Relaxed structures: Hf5S6Se2Te2

A uniaxial stress strained Hf5S6Se2Te2 along [100]. Positive strain is tensile. Indices refer to the conventional cell of the ordered crystal (Cm). The atoms and the rest of the lattice relaxed, so that the only stress is the imposed one.

Hf5S6Se2Te2 (Cm), -1% uniaxial strain along [100], relaxed in PBE+D3(BJ) (VASP):
{"group": "Cm", "cell": {"a": 21.66, "b": 3.675, "c": 9.289, "beta": 103.83}, "sites": [["Hf", "2a", 0.0048, 0, 0.0087], ["Hf", "2a", 0.0984, 0.5, 0.798], ["Hf", "2a", 0.193, 0, 0.594], ["Hf", "2a", 0.2967, 0.5, 0.396], ["Hf", "2a", 0.407, 0, 0.2031], ["S", "2a", 0.0889, 0.5, 0.0656], ["S", "2a", 0.1122, 0.5, 0.531], ["S", "2a", 0.1797, 0, 0.8601], ["S", "2a", 0.2138, 0, 0.3375], ["S", "2a", 0.4221, 0, 0.9414], ["S", "2a", 0.4883, 0.5, 0.2706], ["Se", "2a", 0.0068, 0, 0.7218], ["Se", "2a", 0.3886, 0, 0.4743], ["Te", "2a", 0.2966, 0.5, 0.7041], ["Te", "2a", 0.3031, 0.5, 0.0938]]}

Hf5S6Se2Te2 (Cm), +1% uniaxial strain along [100], relaxed in PBE+D3(BJ) (VASP):
{"group": "Cm", "cell": {"a": 22.098, "b": 3.666, "c": 9.16, "beta": 103.66}, "sites": [["Hf", "2a", 0.0932, 0.5, 0.7968], ["Hf", "2a", 0.203, 0, 0.6033], ["Hf", "2a", 0.3067, 0.5, 0.4058], ["Hf", "2a", 0.4012, 0, 0.2012], ["Hf", "2a", 0.4961, 0.5, 0.993], ["S", "2a", 0.0136, 0, 0.7276], ["S", "2a", 0.0772, 0.5, 0.0622], ["S", "2a", 0.2843, 0.5, 0.6646], ["S", "2a", 0.3213, 0.5, 0.1365], ["S", "2a", 0.3859, 0, 0.4712], ["S", "2a", 0.4136, 0, 0.9322], ["Se", "2a", 0.1127, 0.5, 0.5224], ["Se", "2a", 0.491, 0.5, 0.282], ["Te", "2a", 0.1951, 0, 0.908], ["Te", "2a", 0.2052, 0, 0.2932]]}

Hf5S6Se2Te2 (Cm), +2% uniaxial strain along [100], relaxed in PBE+D3(BJ) (VASP):
{"group": "Cm", "cell": {"a": 22.317, "b": 3.663, "c": 9.108, "beta": 103.51}, "sites": [["Hf", "2a", 0.0034, 0, 0.006], ["Hf", "2a", 0.099, 0.5, 0.7992], ["Hf", "2a", 0.1935, 0, 0.5943], ["Hf", "2a", 0.2973, 0.5, 0.3972], ["Hf", "2a", 0.4066, 0, 0.2032], ["S", "2a", 0.0852, 0.5, 0.0685], ["S", "2a", 0.1151, 0.5, 0.5281], ["S", "2a", 0.1782, 0, 0.8649], ["S", "2a", 0.2166, 0, 0.3348], ["S", "2a", 0.4231, 0, 0.9362], ["S", "2a", 0.4855, 0.5, 0.2727], ["Se", "2a", 0.0101, 0, 0.7163], ["Se", "2a", 0.3866, 0, 0.479], ["Te", "2a", 0.2939, 0.5, 0.7079], ["Te", "2a", 0.3058, 0.5, 0.0916]]}

Hf5S6Se2Te2 (Cm), +2% uniaxial strain along [100], other dimensions held, relaxed in PBE+D3(BJ) (VASP):
{"group": "Cm", "cell": {"a": 22.317, "b": 3.671, "c": 9.229, "beta": 104.03}, "sites": [["Hf", "2a", 0.0933, 0.5, 0.7974], ["Hf", "2a", 0.2028, 0, 0.6028], ["Hf", "2a", 0.3065, 0.5, 0.4051], ["Hf", "2a", 0.4011, 0, 0.2008], ["Hf", "2a", 0.4964, 0.5, 0.9939], ["S", "2a", 0.0141, 0, 0.7301], ["S", "2a", 0.077, 0.5, 0.0613], ["S", "2a", 0.2837, 0.5, 0.662], ["S", "2a", 0.3216, 0.5, 0.1376], ["S", "2a", 0.3853, 0, 0.469], ["S", "2a", 0.4143, 0, 0.9342], ["Se", "2a", 0.1131, 0.5, 0.5245], ["Se", "2a", 0.4904, 0.5, 0.2808], ["Te", "2a", 0.1947, 0, 0.9065], ["Te", "2a", 0.2056, 0, 0.294]]}
